Relaxed structures: AlGa3Te3Se

Biaxial strain was applied to AlGa3Te3Se in the (001) plane. Positive strain is tensile. Indices refer to the conventional cell of the ordered crystal (Cm). On the hexagonal axes of the simpler crystal in which Ga and Al aren't told apart, (001) is of the type {0001}. The atoms and the rest of the lattice relaxed, so that the only stress is the imposed one.

AlGa3Te3Se (Cm), relaxed in r2SCAN+D3(BJ) (VASP):
{"group": "Cm", "cell": {"a": 6.909, "b": 3.989, "c": 16.794, "beta": 90.0}, "sites": [["Al", "2a", 0.4998, 0.5, 0.3317], ["Ga", "2a", 0.1667, 0.5, 0.8184], ["Ga", "2a", 0.1672, 0.5, 0.6742], ["Ga", "2a", 0.4997, 0.5, 0.1846], ["Se", "2a", 0.1665, 0.5, 0.3916], ["Te", "2a", 0.0001, 0, 0.8953], ["Te", "2a", 0.0005, 0, 0.5971], ["Te", "2a", 0.1664, 0.5, 0.1071]]}

AlGa3Te3Se (Cm), -1% biaxial strain in the (001) plane, relaxed in HSE06+D3 (VASP):
{"group": "Cm", "cell": {"a": 6.845, "b": 3.956, "c": 17.188, "beta": 90.0}, "sites": [["Al", "2a", 0.4996, 0.5, 0.3297], ["Ga", "2a", 0.167, 0.5, 0.8178], ["Ga", "2a", 0.1671, 0.5, 0.6758], ["Ga", "2a", 0.4997, 0.5, 0.1851], ["Se", "2a", 0.1662, 0.5, 0.3894], ["Te", "2a", 0.0004, 0, 0.894], ["Te", "2a", 0.0005, 0, 0.5996], ["Te", "2a", 0.1662, 0.5, 0.1085]]}

AlGa3Te3Se (Cm), -1% biaxial strain in the (001) plane, relaxed in rev-vdW-DF2 (VASP):
{"group": "Cm", "cell": {"a": 6.893, "b": 3.98, "c": 16.849, "beta": 90.0}, "sites": [["Al", "2a", 0.0004, 0, 0.3315], ["Ga", "2a", 0.0003, 0, 0.1838], ["Ga", "2a", 0.3329, 0, 0.6742], ["Ga", "2a", 0.333, 0, 0.8191], ["Se", "2a", 0.3338, 0, 0.3941], ["Te", "2a", 0.3337, 0, 0.104], ["Te", "2a", 0.4995, 0.5, 0.5948], ["Te", "2a", 0.4997, 0.5, 0.8985]]}

AlGa3Te3Se (Cm), -1% biaxial strain in the (001) plane, relaxed in r2SCAN+D3(BJ) (VASP):
{"group": "Cm", "cell": {"a": 6.839, "b": 3.95, "c": 16.887, "beta": 90.0}, "sites": [["Al", "2a", 0.0004, 0, 0.6691], ["Ga", "2a", 0.0004, 0, 0.8153], ["Ga", "2a", 0.3329, 0, 0.1818], ["Ga", "2a", 0.3329, 0, 0.3251], ["Se", "2a", 0.3338, 0, 0.6083], ["Te", "2a", 0.3338, 0, 0.8934], ["Te", "2a", 0.4995, 0.5, 0.1042], ["Te", "2a", 0.4996, 0.5, 0.4028]]}

AlGa3Te3Se (Cm), -0.5% biaxial strain in the (001) plane, relaxed in HSE06+D3 (VASP):
{"group": "Cm", "cell": {"a": 6.879, "b": 3.976, "c": 17.149, "beta": 90.0}, "sites": [["Al", "2a", 0.0004, 0, 0.3299], ["Ga", "2a", 0.0003, 0, 0.185], ["Ga", "2a", 0.3329, 0, 0.6756], ["Ga", "2a", 0.3331, 0, 0.818], ["Se", "2a", 0.3338, 0, 0.3892], ["Te", "2a", 0.3337, 0, 0.1087], ["Te", "2a", 0.4994, 0.5, 0.5997], ["Te", "2a", 0.4996, 0.5, 0.8938]]}

AlGa3Te3Se (Cm), -0.5% biaxial strain in the (001) plane, relaxed in rev-vdW-DF2 (VASP):
{"group": "Cm", "cell": {"a": 6.927, "b": 4.0, "c": 16.797, "beta": 90.0}, "sites": [["Al", "2a", 0.4996, 0.5, 0.6682], ["Ga", "2a", 0.167, 0.5, 0.1806], ["Ga", "2a", 0.1671, 0.5, 0.3261], ["Ga", "2a", 0.4997, 0.5, 0.8164], ["Se", "2a", 0.1662, 0.5, 0.606], ["Te", "2a", 0.0003, 0, 0.1016], ["Te", "2a", 0.0005, 0, 0.4052], ["Te", "2a", 0.1663, 0.5, 0.8959]]}

AlGa3Te3Se (Cm), -0.5% biaxial strain in the (001) plane, relaxed in r2SCAN+D3(BJ) (VASP):
{"group": "Cm", "cell": {"a": 6.874, "b": 3.97, "c": 16.838, "beta": 90.01}, "sites": [["Al", "2a", 0.4998, 0.5, 0.6686], ["Ga", "2a", 0.1667, 0.5, 0.3255], ["Ga", "2a", 0.1669, 0.5, 0.1818], ["Ga", "2a", 0.4999, 0.5, 0.8153], ["Se", "2a", 0.1664, 0.5, 0.6083], ["Te", "2a", 0.0001, 0, 0.4029], ["Te", "2a", 0.0003, 0, 0.1045], ["Te", "2a", 0.1666, 0.5, 0.8932]]}

AlGa3Te3Se (Cm), +0.5% biaxial strain in the (001) plane, relaxed in HSE06+D3 (VASP):
{"group": "Cm", "cell": {"a": 6.948, "b": 4.016, "c": 17.029, "beta": 90.0}, "sites": [["Al", "2a", 0.0001, 0, 0.3307], ["Ga", "2a", 0.0001, 0, 0.1846], ["Ga", "2a", 0.1665, 0.5, 0.675], ["Ga", "2a", 0.1666, 0.5, 0.8184], ["Se", "2a", 0.1667, 0.5, 0.3891], ["Te", "2a", 0.0001, 0, 0.8936], ["Te", "2a", 0.1667, 0.5, 0.109], ["Te", "2a", 0.4999, 0.5, 0.5996]]}

AlGa3Te3Se (Cm), +0.5% biaxial strain in the (001) plane, relaxed in rev-vdW-DF2 (VASP):
{"group": "Cm", "cell": {"a": 6.997, "b": 4.04, "c": 16.696, "beta": 90.0}, "sites": [["Al", "2a", 0.0004, 0, 0.6675], ["Ga", "2a", 0.0004, 0, 0.8167], ["Ga", "2a", 0.3328, 0, 0.3268], ["Ga", "2a", 0.3331, 0, 0.1803], ["Se", "2a", 0.3337, 0, 0.6062], ["Te", "2a", 0.3337, 0, 0.8956], ["Te", "2a", 0.4995, 0.5, 0.4052], ["Te", "2a", 0.4997, 0.5, 0.1018]]}

AlGa3Te3Se (Cm), +0.5% biaxial strain in the (001) plane, relaxed in r2SCAN+D3(BJ) (VASP):
{"group": "Cm", "cell": {"a": 6.943, "b": 4.01, "c": 16.754, "beta": 90.0}, "sites": [["Al", "2a", 0.4999, 0.5, 0.6679], ["Ga", "2a", 0, 0, 0.8154], ["Ga", "2a", 0.1667, 0.5, 0.3262], ["Ga", "2a", 0.1667, 0.5, 0.1816], ["Se", "2a", 0.1666, 0.5, 0.6085], ["Te", "2a", 0.0001, 0, 0.4029], ["Te", "2a", 0.0001, 0, 0.105], ["Te", "2a", 0.1666, 0.5, 0.8926]]}

AlGa3Te3Se (Cm), +1% biaxial strain in the (001) plane, relaxed in HSE06+D3 (VASP):
{"group": "Cm", "cell": {"a": 6.983, "b": 4.036, "c": 16.975, "beta": 90.0}, "sites": [["Al", "2a", 0, 0, 0.331], ["Ga", "2a", 0.3334, 0, 0.8186], ["Ga", "2a", 0.3335, 0, 0.6746], ["Ga", "2a", 0.4998, 0.5, 0.1845], ["Se", "2a", 0.3334, 0, 0.389], ["Te", "2a", 0.3333, 0, 0.1091], ["Te", "2a", 0.5, 0.5, 0.8935], ["Te", "2a", 0.5, 0.5, 0.5996]]}

AlGa3Te3Se (Cm), +1% biaxial strain in the (001) plane, relaxed in rev-vdW-DF2 (VASP):
{"group": "Cm", "cell": {"a": 7.032, "b": 4.061, "c": 16.641, "beta": 90.0}, "sites": [["Al", "2a", 0.0004, 0, 0.6671], ["Ga", "2a", 0.0004, 0, 0.8168], ["Ga", "2a", 0.3328, 0, 0.3271], ["Ga", "2a", 0.333, 0, 0.18], ["Se", "2a", 0.3337, 0, 0.6063], ["Te", "2a", 0.3338, 0, 0.8955], ["Te", "2a", 0.4995, 0.5, 0.4053], ["Te", "2a", 0.4997, 0.5, 0.1019]]}

AlGa3Te3Se (Cm), +1% biaxial strain in the (001) plane, relaxed in r2SCAN+D3(BJ) (VASP):
{"group": "Cm", "cell": {"a": 6.978, "b": 4.03, "c": 16.711, "beta": 90.01}, "sites": [["Al", "2a", 0.0001, 0, 0.3324], ["Ga", "2a", 0.3332, 0, 0.8186], ["Ga", "2a", 0.3335, 0, 0.6736], ["Ga", "2a", 0.4999, 0.5, 0.1845], ["Se", "2a", 0.3334, 0, 0.3913], ["Te", "2a", 0.0001, 0, 0.5972], ["Te", "2a", 0.3333, 0, 0.1076], ["Te", "2a", 0.4999, 0.5, 0.8949]]}

AlGa3Te3Se (Cm), +1% biaxial strain in the (001) plane, other dimensions held, relaxed in HSE06+D3 (VASP):
{"group": "Cm", "cell": {"a": 6.983, "b": 4.036, "c": 17.106, "beta": 90.01}, "sites": [["Al", "2a", 0.0021, 0, 0.3305], ["Ga", "2a", 0.002, 0, 0.185], ["Ga", "2a", 0.3312, 0, 0.6751], ["Ga", "2a", 0.3314, 0, 0.8181], ["Se", "2a", 0.3355, 0, 0.3881], ["Te", "2a", 0.3354, 0, 0.1101], ["Te", "2a", 0.4977, 0.5, 0.6006], ["Te", "2a", 0.498, 0.5, 0.8925]]}

AlGa3Te3Se (Cm), +1% biaxial strain in the (001) plane, other dimensions held, relaxed in rev-vdW-DF2 (VASP):
{"group": "Cm", "cell": {"a": 7.032, "b": 4.061, "c": 16.733, "beta": 90.0}, "sites": [["Al", "2a", 0.0003, 0, 0.6676], ["Ga", "2a", 0.0003, 0, 0.8166], ["Ga", "2a", 0.3329, 0, 0.1803], ["Ga", "2a", 0.3331, 0, 0.3267], ["Se", "2a", 0.3336, 0, 0.607], ["Te", "2a", 0.3337, 0, 0.8949], ["Te", "2a", 0.4996, 0.5, 0.1024], ["Te", "2a", 0.4998, 0.5, 0.4045]]}

AlGa3Te3Se (Cm), +1% biaxial strain in the (001) plane, other dimensions held, relaxed in r2SCAN+D3(BJ) (VASP):
{"group": "Cm", "cell": {"a": 6.978, "b": 4.03, "c": 16.795, "beta": 90.0}, "sites": [["Al", "2a", 0.0007, 0, 0.3319], ["Ga", "2a", 0.0004, 0, 0.1846], ["Ga", "2a", 0.3328, 0, 0.8185], ["Ga", "2a", 0.3329, 0, 0.674], ["Se", "2a", 0.334, 0, 0.3906], ["Te", "2a", 0.3337, 0, 0.108], ["Te", "2a", 0.4994, 0.5, 0.8944], ["Te", "2a", 0.4995, 0.5, 0.5979]]}
